Relaxed structures: Pb2SnSSe2

Films of Pb2SnSSe2 were cut with (010) or (100) faces. Each has the bulk's composition, and bare surfaces. Indices refer to the conventional cell of the ordered crystal (Imm2). The in-plane lattice was held at the bulk's, and all atoms relaxed.

The (010) surface of Pb2SnSSe2 (Imm2), 12.0 Å film, relaxed in HSE06 (VASP):
24
Lattice="12.9292 0 0 0 4.2718 0 0 0 21.9774" pbc="T T F"
Pb 2.004 2.136 6.321
Se 12.921 0 6.38
Se 4.445 0 6.466
Pb 6.491 2.136 6.517
Sn 10.565 2.136 6.521
S 8.77 0 6.74
S 2.295 2.136 9.011
Pb 0.033 0 9.215
Sn 4.144 0 9.163
Se 10.888 2.136 9.216
Se 6.464 2.136 9.326
Pb 8.554 0 9.434
Pb 2.09 2.136 12.543
Se 0 0 12.651
Se 4.424 0 12.761
Pb 6.498 2.136 12.762
Sn 10.608 2.136 12.814
S 8.76 0 12.966
S 2.306 2.136 15.237
Pb 0.026 0 15.46
Sn 4.1 0 15.456
Se 10.909 2.136 15.511
Se 6.457 2.136 15.597
Pb 8.469 0 15.656

The (010) surface of Pb2SnSSe2 (Imm2), 12.0 Å film, relaxed in PBEsol (GPAW):
24
Lattice="12.676 0 0 0 4.2185 0 0 0 21.9774" pbc="T T F"
Se 4.288 0 6.523
Se 12.588 0 6.462
Pb 2.049 2.109 6.53
Pb 6.444 2.109 6.606
Sn 10.456 2.109 6.66
S 8.525 0 6.756
Pb 0.091 0 9.334
Sn 4.139 0 9.289
S 2.182 2.109 9.255
Se 6.251 2.109 9.438
Se 10.615 2.109 9.417
Pb 8.428 0 9.494
Se 12.589 0 12.54
Pb 2.09 2.109 12.483
Se 4.277 0 12.561
Pb 6.429 2.109 12.643
S 8.52 0 12.723
Sn 10.477 2.109 12.689
S 2.187 2.109 15.221
Sn 4.118 0 15.317
Pb 0.106 0 15.371
Pb 8.387 0 15.447
Se 6.25 2.109 15.515
Se 10.626 2.109 15.454

The (010) surface of Pb2SnSSe2 (Imm2), 12.0 Å film, relaxed in r2SCAN (VASP):
24
Lattice="12.94 0 0 0 4.2786 0 0 0 21.9774" pbc="T T F"
Pb 2.004 2.139 6.305
Se 12.931 0 6.371
Se 4.45 0 6.471
Pb 6.507 2.139 6.518
Sn 10.568 2.139 6.508
S 8.775 0 6.759
S 2.298 2.139 9.01
Pb 0.031 0 9.227
Sn 4.142 0 9.174
Se 10.9 2.139 9.213
Se 6.47 2.139 9.345
Pb 8.564 0 9.472
Pb 2.094 2.139 12.505
Se 0 0 12.633
Se 4.43 0 12.765
Pb 6.501 2.139 12.75
Sn 10.612 2.139 12.803
S 8.767 0 12.967
S 2.305 2.139 15.218
Pb 0.037 0 15.459
Sn 4.098 0 15.469
Se 10.92 2.139 15.506
Se 6.461 2.139 15.606
Pb 8.474 0 15.672

The (100) surface of Pb2SnSSe2 (Imm2), 8.5 Å film, relaxed in HSE06 (VASP):
24
Lattice="6.0524 0 0 0 12.9292 0 0 0 19.3381" pbc="T T F"
Pb 3.026 2.153 6.365
Pb 3.026 6.538 6.384
Sn 3.026 10.696 6.472
Se 0 6.374 6.574
Se 0 10.798 6.602
S 0 2.229 6.685
S 3.026 8.657 8.121
Se 3.026 4.32 8.188
Se 3.026 12.888 8.165
Sn 0 4.247 8.322
Pb 0 0.057 8.427
Pb 0 8.618 8.407
Pb 3.026 2.154 10.931
Pb 3.026 6.521 10.911
Sn 3.026 10.712 11.016
S 0 2.193 11.217
Se 0 6.424 11.173
Se 0 10.784 11.15
Se 3.026 4.333 12.736
S 3.026 8.694 12.653
Se 3.026 12.839 12.764
Sn 0 4.231 12.866
Pb 0 0.073 12.955
Pb 0 8.618 12.973

The (100) surface of Pb2SnSSe2 (Imm2), 8.5 Å film, relaxed in PBEsol (GPAW):
24
Lattice="5.9759 0 0 0 12.676 0 0 0 19.3381" pbc="T T F"
Pb 2.988 2.1 6.444
Pb 2.988 6.44 6.485
Se 0 6.248 6.627
Sn 2.988 10.474 6.573
Se 0 10.585 6.627
S 0 2.181 6.729
Se 2.988 4.237 8.286
S 2.988 8.494 8.292
Se 2.988 12.625 8.291
Sn 0 4.163 8.415
Pb 0 0.058 8.493
Pb 0 8.451 8.48
Pb 2.988 6.396 10.846
Pb 2.988 2.113 10.858
Sn 2.988 10.501 10.923
S 0 2.156 11.046
Se 0 6.287 11.047
Se 0 10.575 11.052
S 2.988 8.519 12.609
Se 2.988 4.247 12.712
Se 2.988 12.586 12.712
Sn 0 4.136 12.765
Pb 0 0.102 12.853
Pb 0 8.438 12.894

The (100) surface of Pb2SnSSe2 (Imm2), 8.5 Å film, relaxed in r2SCAN (VASP):
24
Lattice="6.0613 0 0 0 12.94 0 0 0 19.3381" pbc="T T F"
Pb 3.031 2.154 6.343
Pb 3.031 6.547 6.366
Sn 3.031 10.7 6.46
Se 0 6.38 6.587
Se 0 10.807 6.625
S 0 2.232 6.689
S 3.031 8.662 8.121
Se 3.031 4.322 8.179
Se 3.031 12.9 8.154
Sn 0 4.248 8.334
Pb 0 8.623 8.438
Pb 0 0.065 8.456
Pb 3.031 2.153 10.901
Pb 3.031 6.535 10.882
Sn 3.031 10.718 11.004
S 0 2.192 11.217
Se 0 6.43 11.184
Se 0 10.792 11.159
S 3.031 8.702 12.649
Se 3.031 4.337 12.713
Se 3.031 12.85 12.751
Sn 0 4.23 12.878
Pb 0 0.077 12.972
Pb 0 8.624 12.995
